Relaxed structures: MnPtNi6

A uniaxial stress strained MnPtNi6 along [001]. Positive strain is tensile. The atoms and the rest of the lattice relaxed, so that the only stress is the imposed one.

MnPtNi6 (Fm-3m), +0.75% uniaxial strain along [001], spin-polarized, relaxed in PBEsol (VASP):
{"group": "I4/mmm", "cell": {"a": 5.025, "c": 7.179}, "sites": [["Mn", "2a", 0, 0, 0], ["Ni", "4c", 0, 0.5, 0], ["Ni", "8f", 0.25, 0.25, 0.25], ["Pt", "2b", 0, 0, 0.5]]}

MnPtNi6 (Fm-3m), +1.5% uniaxial strain along [001], spin-polarized, relaxed in PBEsol (VASP):
{"group": "I4/mmm", "cell": {"a": 5.012, "c": 7.232}, "sites": [["Mn", "2a", 0, 0, 0], ["Ni", "4c", 0, 0.5, 0], ["Ni", "8f", 0.25, 0.25, 0.25], ["Pt", "2b", 0, 0, 0.5]]}

MnPtNi6 (Fm-3m), +2.25% uniaxial strain along [001], spin-polarized, relaxed in PBEsol (VASP):
{"group": "I4/mmm", "cell": {"a": 4.999, "c": 7.286}, "sites": [["Mn", "2a", 0, 0, 0], ["Ni", "4c", 0, 0.5, 0], ["Ni", "8f", 0.25, 0.25, 0.25], ["Pt", "2b", 0, 0, 0.5]]}

MnPtNi6 (Fm-3m), +2.25% uniaxial strain along [001], other dimensions held, spin-polarized, relaxed in PBEsol (VASP):
{"group": "I4/mmm", "cell": {"a": 5.038, "c": 7.286}, "sites": [["Mn", "2a", 0, 0, 0], ["Ni", "4c", 0, 0.5, 0], ["Ni", "8f", 0.25, 0.25, 0.25], ["Pt", "2b", 0, 0, 0.5]]}
